Computed properties of Cd4Zn2Al (I4/mmm)

Cd4Zn2Al was derived from Au4Zn2Al (I4/mmm) by replacing Au by Cd.

r2SCAN: meta-GGA DFT (our DFT code), gave the structure
PBEsol: plane-wave DFT (our DFT code), relaxed for itself
MACE-MPA-0: machine-learned potential, relaxed for itself

Computing times, on virtual CPUs of a shared AMD EPYC server
Method | k-points | One run
r2SCAN (our DFT code) | 9×9×9 | 67 s on 1 CPU
r2SCAN (VASP) | 9×9×9 | not given
PBEsol (our DFT code) | 9×9×9 | 48 s on 1 CPU
mBEEF (VASP) | 9×9×9 | not given
revTPSS (VASP) | 9×9×9 | not given
HSE06 (our DFT code) | 7×7×7 | 45 s on 8 CPUs
HISS+SOC (our DFT code) | 7×7×7 | 2.7 min on 16 CPUs
MACE-MPA-0 | n/a | under 1 s on 1 CPU
One run is the wall time to compute the 7-atom cell from scratch, at fixed geometry with those k-points, plus any analysis of its bands, orbitals and charges, which differs between methods.

A machine-learned potential finds that this structure, once disturbed, distorts and gains at least 15 meV per atom. The density of states is a broadened average over interpolated bands, and can be 20% or more from the value at the Fermi level itself.

data_Cd4Zn2Al
_symmetry_space_group_name_H-M 'I4/mmm'
_symmetry_Int_Tables_number 139
_cell_length_a 6.325
_cell_length_b 6.325
_cell_length_c 7.099
_cell_angle_alpha 90
_cell_angle_beta 90
_cell_angle_gamma 90
loop_
_atom_site_label
_atom_site_fract_x
_atom_site_fract_y
_atom_site_fract_z
Al1 0 0 0
Zn1 0 0.5 0
Cd1 0.25 0.25 0.25

At 0 K, PBEsol finds it unstable, with imaginary vibration at the zone centre (down to 51i cm⁻¹). In r2SCAN it is unstable against its elements.

Property | Method and value
Formation energy (eV/atom) | r2SCAN gives 0.163, PBEsol gives 0.151, MACE-MPA-0 gives 0.129
Volume per atom (Å³) | r2SCAN gives 20.29, PBEsol gives 19.88, MACE-MPA-0 gives 21.44
Bulk modulus (GPa) | PBEsol gives 57, MACE-MPA-0 gives 43
Density of states at E_F (states/eV per atom) | r2SCAN gives 0.34, PBEsol gives 0.36
Highest phonon at Γ (cm⁻¹) | PBEsol gives 248, MACE-MPA-0 gives 223

It has no band gap in r2SCAN. It has none in HSE06 or HISS+SOC either.